Relaxed structures: Ta2NbGa2

In Ta2NbGa2, one Ta atom in 12 was replaced by Ti, Hf or W. All runs used one cell of 30 atoms, in which the atoms and the lattice relaxed.

Ta2NbGa2 (P4/mbm), relaxed in mBEEF (VASP):
{"group": "P4/mbm", "cell": {"a": 6.86, "c": 3.476}, "sites": [["Ga", "4h", 0.1253, 0.3747, 0.5], ["Nb", "2b", 0, 0, 0.5], ["Ta", "4g", 0.1761, 0.6761, 0]]}

Ti substituting for Ta in Ta2NbGa2 (P4/mbm), 1 in 12, relaxed in r2SCAN (our DFT code):
{"group": "Amm2", "cell": {"a": 10.472, "b": 9.742, "c": 9.716}, "sites": [["Ga", "2b", 0.5, 0, 0.1257], ["Ga", "2b", 0.5, 0, 0.8746], ["Ga", "4c", 0.1633, 0, 0.8721], ["Ga", "4c", 0.1676, 0, 0.1243], ["Ga", "4e", 0.5, 0.1254, 0.5003], ["Ga", "8f", 0.165, 0.1249, 0.5015], ["Nb", "4e", 0.5, 0.2499, 0.25], ["Nb", "8f", 0.1673, 0.2489, 0.2506], ["Ta", "2a", 0, 0, 0.3224], ["Ta", "4c", 0.3326, 0, 0.6757], ["Ta", "4c", 0.333, 0, 0.3253], ["Ta", "4d", 0, 0.1756, 0.0012], ["Ta", "8f", 0.3331, 0.1757, 0.9992], ["Ti", "2a", 0, 0, 0.6741]]}

Ti substituting for Ta in Ta2NbGa2 (P4/mbm), 1 in 12, relaxed in PBEsol (our DFT code):
{"group": "Amm2", "cell": {"a": 10.406, "b": 9.692, "c": 9.666}, "sites": [["Ga", "2b", 0.5, 0, 0.126], ["Ga", "2b", 0.5, 0, 0.8743], ["Ga", "4c", 0.163, 0, 0.8716], ["Ga", "4c", 0.1677, 0, 0.1246], ["Ga", "4e", 0.5, 0.1258, 0.5003], ["Ga", "8f", 0.1649, 0.1251, 0.5016], ["Nb", "4e", 0.5, 0.2499, 0.2499], ["Nb", "8f", 0.1673, 0.2488, 0.2507], ["Ta", "2a", 0, 0, 0.3225], ["Ta", "4c", 0.3327, 0, 0.6757], ["Ta", "4c", 0.3329, 0, 0.3254], ["Ta", "4d", 0, 0.1756, 0.0014], ["Ta", "8f", 0.3329, 0.1757, 0.9991], ["Ti", "2a", 0, 0, 0.674]]}

Ti substituting for Ta in Ta2NbGa2 (P4/mbm), 1 in 12, relaxed in r2SCAN+SOC (our DFT code):
{"group": "Amm2", "cell": {"a": 10.468, "b": 9.741, "c": 9.717}, "sites": [["Ga", "2b", 0.5, 0, 0.1257], ["Ga", "2b", 0.5, 0, 0.8745], ["Ga", "4c", 0.1634, 0, 0.872], ["Ga", "4c", 0.1677, 0, 0.1244], ["Ga", "4e", 0.5, 0.1255, 0.5003], ["Ga", "8f", 0.165, 0.1249, 0.5015], ["Nb", "4e", 0.5, 0.2499, 0.25], ["Nb", "8f", 0.1673, 0.2489, 0.2506], ["Ta", "2a", 0, 0, 0.3224], ["Ta", "4c", 0.3327, 0, 0.6756], ["Ta", "4c", 0.333, 0, 0.3254], ["Ta", "4d", 0, 0.1754, 0.0013], ["Ta", "8f", 0.3331, 0.1756, 0.9992], ["Ti", "2a", 0, 0, 0.6741]]}

Ti substituting for Ta in Ta2NbGa2 (P4/mbm), 1 in 12, relaxed in HSE06 (our DFT code):
{"group": "Amm2", "cell": {"a": 10.487, "b": 9.734, "c": 9.704}, "sites": [["Ga", "2b", 0.5, 0, 0.1261], ["Ga", "2b", 0.5, 0, 0.8743], ["Ga", "4c", 0.1631, 0, 0.8715], ["Ga", "4c", 0.1677, 0, 0.1247], ["Ga", "4e", 0.5, 0.1258, 0.5003], ["Ga", "8f", 0.1649, 0.1253, 0.5016], ["Nb", "4e", 0.5, 0.2499, 0.25], ["Nb", "8f", 0.1672, 0.2489, 0.2506], ["Ta", "2a", 0, 0, 0.3226], ["Ta", "4c", 0.3326, 0, 0.6755], ["Ta", "4c", 0.333, 0, 0.3256], ["Ta", "4d", 0, 0.1754, 0.0012], ["Ta", "8f", 0.333, 0.1755, 0.9991], ["Ti", "2a", 0, 0, 0.6738]]}

Hf substituting for Ta in Ta2NbGa2 (P4/mbm), 1 in 12, relaxed in r2SCAN (our DFT code):
{"group": "Amm2", "cell": {"a": 10.528, "b": 9.739, "c": 9.75}, "sites": [["Ga", "2b", 0.5, 0, 0.1258], ["Ga", "2b", 0.5, 0, 0.8746], ["Ga", "4c", 0.1666, 0, 0.1255], ["Ga", "4c", 0.1691, 0, 0.876], ["Ga", "4e", 0.5, 0.1253, 0.4998], ["Ga", "8f", 0.1679, 0.1261, 0.4988], ["Hf", "2a", 0, 0, 0.6761], ["Nb", "4e", 0.5, 0.25, 0.75], ["Nb", "8f", 0.169, 0.2489, 0.2501], ["Ta", "2a", 0, 0, 0.3233], ["Ta", "4c", 0.3333, 0, 0.6754], ["Ta", "4c", 0.3337, 0, 0.3241], ["Ta", "4d", 0, 0.1758, 0.9996], ["Ta", "8f", 0.3344, 0.1753, 0.001]]}

Hf substituting for Ta in Ta2NbGa2 (P4/mbm), 1 in 12, relaxed in PBEsol (our DFT code):
{"group": "Amm2", "cell": {"a": 10.463, "b": 9.687, "c": 9.7}, "sites": [["Ga", "2b", 0.5, 0, 0.1261], ["Ga", "2b", 0.5, 0, 0.8743], ["Ga", "4c", 0.1666, 0, 0.1258], ["Ga", "4c", 0.1691, 0, 0.8756], ["Ga", "4e", 0.5, 0.1256, 0.4997], ["Ga", "8f", 0.1677, 0.1263, 0.4989], ["Hf", "2a", 0, 0, 0.6761], ["Nb", "4e", 0.5, 0.25, 0.7499], ["Nb", "8f", 0.169, 0.249, 0.2501], ["Ta", "2a", 0, 0, 0.3234], ["Ta", "4c", 0.3334, 0, 0.6753], ["Ta", "4c", 0.3337, 0, 0.3242], ["Ta", "4d", 0, 0.1757, 0.9997], ["Ta", "8f", 0.3343, 0.1753, 0.001]]}

Hf substituting for Ta in Ta2NbGa2 (P4/mbm), 1 in 12, relaxed in r2SCAN+SOC (our DFT code):
{"group": "Amm2", "cell": {"a": 10.524, "b": 9.739, "c": 9.75}, "sites": [["Ga", "2b", 0.5, 0, 0.1259], ["Ga", "2b", 0.5, 0, 0.8745], ["Ga", "4c", 0.1666, 0, 0.1255], ["Ga", "4c", 0.1691, 0, 0.8759], ["Ga", "4e", 0.5, 0.1253, 0.4998], ["Ga", "8f", 0.1678, 0.1261, 0.4988], ["Hf", "2a", 0, 0, 0.676], ["Nb", "4e", 0.5, 0.25, 0.25], ["Nb", "8f", 0.169, 0.2489, 0.2501], ["Ta", "2a", 0, 0, 0.3234], ["Ta", "4c", 0.3333, 0, 0.6753], ["Ta", "4c", 0.3337, 0, 0.3242], ["Ta", "4d", 0, 0.1757, 0.9997], ["Ta", "8f", 0.3344, 0.1752, 0.001]]}

Hf substituting for Ta in Ta2NbGa2 (P4/mbm), 1 in 12, relaxed in HSE06 (our DFT code):
{"group": "Amm2", "cell": {"a": 10.545, "b": 9.733, "c": 9.741}, "sites": [["Ga", "2b", 0.5, 0, 0.1263], ["Ga", "2b", 0.5, 0, 0.8742], ["Ga", "4c", 0.1665, 0, 0.1259], ["Ga", "4c", 0.1693, 0, 0.8757], ["Ga", "4e", 0.5, 0.1256, 0.4998], ["Ga", "8f", 0.1679, 0.1265, 0.4987], ["Hf", "2a", 0, 0, 0.6759], ["Nb", "4e", 0.5, 0.25, 0.25], ["Nb", "8f", 0.1691, 0.2488, 0.2501], ["Ta", "2a", 0, 0, 0.3235], ["Ta", "4c", 0.3332, 0, 0.6751], ["Ta", "4c", 0.3337, 0, 0.3243], ["Ta", "4d", 0, 0.1756, 0.9995], ["Ta", "8f", 0.3345, 0.1751, 0.0011]]}

W substituting for Ta in Ta2NbGa2 (P4/mbm), 1 in 12, relaxed in r2SCAN (our DFT code):
{"group": "Amm2", "cell": {"a": 10.486, "b": 9.712, "c": 9.693}, "sites": [["Ga", "2b", 0.5, 0, 0.1255], ["Ga", "2b", 0.5, 0, 0.8741], ["Ga", "4c", 0.1643, 0, 0.8728], ["Ga", "4c", 0.1669, 0, 0.1257], ["Ga", "4e", 0.5, 0.126, 0.5005], ["Ga", "8f", 0.1657, 0.1253, 0.5009], ["Nb", "4e", 0.5, 0.2498, 0.2501], ["Nb", "8f", 0.1649, 0.2496, 0.75], ["Ta", "2a", 0, 0, 0.325], ["Ta", "4c", 0.333, 0, 0.3253], ["Ta", "4c", 0.333, 0, 0.6753], ["Ta", "4d", 0, 0.1752, 0.0007], ["Ta", "8f", 0.3324, 0.1754, 0.9991], ["W", "2a", 0, 0, 0.6743]]}

W substituting for Ta in Ta2NbGa2 (P4/mbm), 1 in 12, relaxed in PBEsol (our DFT code):
{"group": "Amm2", "cell": {"a": 10.417, "b": 9.667, "c": 9.646}, "sites": [["Ga", "2b", 0.5, 0, 0.1257], ["Ga", "2b", 0.5, 0, 0.8738], ["Ga", "4c", 0.1641, 0, 0.8726], ["Ga", "4c", 0.167, 0, 0.126], ["Ga", "4e", 0.5, 0.1263, 0.5006], ["Ga", "8f", 0.1659, 0.1256, 0.5008], ["Nb", "4e", 0.5, 0.2498, 0.2502], ["Nb", "8f", 0.1649, 0.2496, 0.75], ["Ta", "2a", 0, 0, 0.3252], ["Ta", "4c", 0.3329, 0, 0.6753], ["Ta", "4c", 0.3331, 0, 0.3254], ["Ta", "4d", 0, 0.1752, 0.0009], ["Ta", "8f", 0.3324, 0.1753, 0.999], ["W", "2a", 0, 0, 0.6739]]}

W substituting for Ta in Ta2NbGa2 (P4/mbm), 1 in 12, relaxed in r2SCAN+SOC (our DFT code):
{"group": "Amm2", "cell": {"a": 10.486, "b": 9.71, "c": 9.692}, "sites": [["Ga", "2b", 0.5, 0, 0.1255], ["Ga", "2b", 0.5, 0, 0.8741], ["Ga", "4c", 0.1643, 0, 0.8729], ["Ga", "4c", 0.1669, 0, 0.1257], ["Ga", "4e", 0.5, 0.126, 0.5005], ["Ga", "8f", 0.1658, 0.1253, 0.5008], ["Nb", "4e", 0.5, 0.2498, 0.2501], ["Nb", "8f", 0.1649, 0.2496, 0.75], ["Ta", "2a", 0, 0, 0.3251], ["Ta", "4c", 0.333, 0, 0.6753], ["Ta", "4c", 0.3331, 0, 0.3253], ["Ta", "4d", 0, 0.1752, 0.0007], ["Ta", "8f", 0.3324, 0.1753, 0.9992], ["W", "2a", 0, 0, 0.6743]]}

W substituting for Ta in Ta2NbGa2 (P4/mbm), 1 in 12, relaxed in mBEEF (VASP):
{"group": "Amm2", "cell": {"a": 10.387, "b": 9.691, "c": 9.613}, "sites": [["Ga", "2b", 0.5, 0, 0.1267], ["Ga", "2b", 0.5, 0, 0.8737], ["Ga", "4c", 0.1634, 0, 0.1254], ["Ga", "4c", 0.1659, 0, 0.8719], ["Ga", "4e", 0.5, 0.1261, 0.4972], ["Ga", "8f", 0.1665, 0.1255, 0.5029], ["Nb", "4e", 0.5, 0.2494, 0.7486], ["Nb", "8f", 0.165, 0.2497, 0.251], ["Ta", "2a", 0, 0, 0.328], ["Ta", "4c", 0.3317, 0, 0.3242], ["Ta", "4c", 0.3343, 0, 0.6749], ["Ta", "4d", 0, 0.1767, 0.9984], ["Ta", "8f", 0.3325, 0.1755, 0], ["W", "2a", 0, 0, 0.6746]]}

W substituting for Ta in Ta2NbGa2 (P4/mbm), 1 in 12, relaxed in HSE06 (our DFT code):
{"group": "Amm2", "cell": {"a": 10.497, "b": 9.701, "c": 9.683}, "sites": [["Ga", "2b", 0.5, 0, 0.1258], ["Ga", "2b", 0.5, 0, 0.8738], ["Ga", "4c", 0.1642, 0, 0.8725], ["Ga", "4c", 0.1668, 0, 0.1259], ["Ga", "4e", 0.5, 0.1263, 0.5005], ["Ga", "8f", 0.1656, 0.1255, 0.501], ["Nb", "4e", 0.5, 0.2498, 0.2502], ["Nb", "8f", 0.1649, 0.2496, 0.75], ["Ta", "2a", 0, 0, 0.3251], ["Ta", "4c", 0.3329, 0, 0.3254], ["Ta", "4c", 0.3331, 0, 0.6752], ["Ta", "4d", 0, 0.1751, 0.0006], ["Ta", "8f", 0.3323, 0.1753, 0.9991], ["W", "2a", 0, 0, 0.6745]]}
